Relaxed structures: PbSi5Ge6

A uniaxial stress strained PbSi5Ge6 along [0001]. Positive strain is tensile. Indices refer to the conventional cell of the ordered crystal (P3m1). The atoms and the rest of the lattice relaxed, so that the only stress is the imposed one.

PbSi5Ge6 (P3m1), -2% uniaxial strain along [0001], relaxed in PBE (Quantum ESPRESSO):
{"group": "P3m1", "cell": {"a": 4.05, "c": 19.728}, "sites": [["Ge", "1a", 0, 0, 0.3651], ["Ge", "1a", 0, 0, 0.8848], ["Ge", "1b", "1/3", "2/3", 0.0451], ["Ge", "1b", "1/3", "2/3", 0.5246], ["Ge", "1c", "2/3", "1/3", 0.2051], ["Ge", "1c", "2/3", "1/3", 0.7258], ["Pb", "1b", "1/3", "2/3", 0.6633], ["Si", "1a", 0, 0, 0.0073], ["Si", "1a", 0, 0, 0.4875], ["Si", "1b", "1/3", "2/3", 0.1673], ["Si", "1c", "2/3", "1/3", 0.3274], ["Si", "1c", "2/3", "1/3", 0.8466]]}

PbSi5Ge6 (P3m1), -1% uniaxial strain along [0001], relaxed in PBE (Quantum ESPRESSO):
{"group": "P3m1", "cell": {"a": 4.041, "c": 19.929}, "sites": [["Ge", "1a", 0, 0, 0.3651], ["Ge", "1a", 0, 0, 0.8854], ["Ge", "1b", "1/3", "2/3", 0.0456], ["Ge", "1b", "1/3", "2/3", 0.5244], ["Ge", "1c", "2/3", "1/3", 0.2053], ["Ge", "1c", "2/3", "1/3", 0.7266], ["Pb", "1b", "1/3", "2/3", 0.6629], ["Si", "1a", 0, 0, 0.0072], ["Si", "1a", 0, 0, 0.4868], ["Si", "1b", "1/3", "2/3", 0.167], ["Si", "1c", "2/3", "1/3", 0.3269], ["Si", "1c", "2/3", "1/3", 0.8467]]}

PbSi5Ge6 (P3m1), +1% uniaxial strain along [0001], relaxed in PBE (Quantum ESPRESSO):
{"group": "P3m1", "cell": {"a": 4.022, "c": 20.332}, "sites": [["Ge", "1a", 0, 0, 0.365], ["Ge", "1a", 0, 0, 0.8866], ["Ge", "1b", "1/3", "2/3", 0.0464], ["Ge", "1b", "1/3", "2/3", 0.524], ["Ge", "1c", "2/3", "1/3", 0.2057], ["Ge", "1c", "2/3", "1/3", 0.7282], ["Pb", "1b", "1/3", "2/3", 0.6625], ["Si", "1a", 0, 0, 0.007], ["Si", "1a", 0, 0, 0.4853], ["Si", "1b", "1/3", "2/3", 0.1665], ["Si", "1c", "2/3", "1/3", 0.3259], ["Si", "1c", "2/3", "1/3", 0.8469]]}

PbSi5Ge6 (P3m1), +2% uniaxial strain along [0001], relaxed in PBE (Quantum ESPRESSO):
{"group": "P3m1", "cell": {"a": 4.015, "c": 20.533}, "sites": [["Ge", "1a", 0, 0, 0.3651], ["Ge", "1a", 0, 0, 0.8869], ["Ge", "1b", "1/3", "2/3", 0.0466], ["Ge", "1b", "1/3", "2/3", 0.524], ["Ge", "1c", "2/3", "1/3", 0.2058], ["Ge", "1c", "2/3", "1/3", 0.7287], ["Pb", "1b", "1/3", "2/3", 0.6626], ["Si", "1a", 0, 0, 0.0069], ["Si", "1a", 0, 0, 0.4848], ["Si", "1b", "1/3", "2/3", 0.1662], ["Si", "1c", "2/3", "1/3", 0.3255], ["Si", "1c", "2/3", "1/3", 0.8469]]}

PbSi5Ge6 (P3m1), +2% uniaxial strain along [0001], other dimensions held, relaxed in PBE (Quantum ESPRESSO):
{"group": "P3m1", "cell": {"a": 4.032, "c": 20.533}, "sites": [["Ge", "1a", 0, 0, 0.365], ["Ge", "1a", 0, 0, 0.8868], ["Ge", "1b", "1/3", "2/3", 0.0465], ["Ge", "1b", "1/3", "2/3", 0.524], ["Ge", "1c", "2/3", "1/3", 0.2057], ["Ge", "1c", "2/3", "1/3", 0.7286], ["Pb", "1b", "1/3", "2/3", 0.6628], ["Si", "1a", 0, 0, 0.0069], ["Si", "1a", 0, 0, 0.4849], ["Si", "1b", "1/3", "2/3", 0.1663], ["Si", "1c", "2/3", "1/3", 0.3256], ["Si", "1c", "2/3", "1/3", 0.8469]]}
